Relaxed structures: Ta2N

Films of Ta2N with (10-10) faces were cut to different thicknesses. Each has the bulk's composition, and bare surfaces. The in-plane lattice was held at the bulk's, and all atoms relaxed.

Ta2N (P-3m1), relaxed in PBE (VASP):
{"group": "P-3m1", "cell": {"a": 3.104, "c": 4.881}, "sites": [["N", "1a", 0, 0, 0], ["Ta", "2d", "1/3", "2/3", 0.2544]]}

The (10-10) surface of Ta2N (P-3m1), 5.4 Å film, relaxed in PBE (VASP):
6
Lattice="3.1043 0 0 0 4.8814 0 0 0 17.4807" pbc="T T F"
Ta 0 1.286 6.768
N 1.552 0.051 7.336
Ta 0 3.644 8.141
Ta 1.552 1.237 9.339
N 0 4.831 10.144
Ta 1.552 3.596 10.713

The (10-10) surface of Ta2N (P-3m1), 8.1 Å film, relaxed in PBE (VASP):
9
Lattice="3.1043 0 0 0 4.8814 0 0 0 20.1692" pbc="T T F"
Ta 0 1.293 6.747
N 1.552 0.06 7.319
Ta 0 3.681 8.177
Ta 1.552 1.272 9.287
N 0 0 10.085
Ta 1.552 3.609 10.882
Ta 0 1.201 11.992
N 1.552 4.821 12.85
Ta 0 3.589 13.422

The (10-10) surface of Ta2N (P-3m1), 10.8 Å film, relaxed in PBE (VASP):
12
Lattice="3.1043 0 0 0 4.8814 0 0 0 22.8576" pbc="T T F"
Ta 0 1.288 6.755
N 1.552 0.057 7.325
Ta 0 3.704 8.205
Ta 1.552 1.281 9.268
N 0 4.86 10.066
Ta 1.552 3.62 10.94
Ta 0 1.262 11.917
N 1.552 0.021 12.791
Ta 0 3.601 13.59
Ta 1.552 1.177 14.652
N 0 4.824 15.533
Ta 1.552 3.593 16.103

The (10-10) surface of Ta2N (P-3m1), 13.4 Å film, relaxed in PBE (VASP):
15
Lattice="3.1043 0 0 0 4.8814 0 0 0 25.546" pbc="T T F"
Ta 0 1.295 6.748
N 1.552 0.059 7.333
Ta 0 3.704 8.203
Ta 1.552 1.278 9.266
N 0 4.863 10.068
Ta 1.552 3.631 10.961
Ta 0 1.249 11.9
N 1.552 0 12.773
Ta 0 3.632 13.646
Ta 1.552 1.25 14.585
N 0 0.019 15.478
Ta 1.552 3.604 16.28
Ta 0 1.178 17.343
N 1.552 4.822 18.213
Ta 0 3.586 18.798
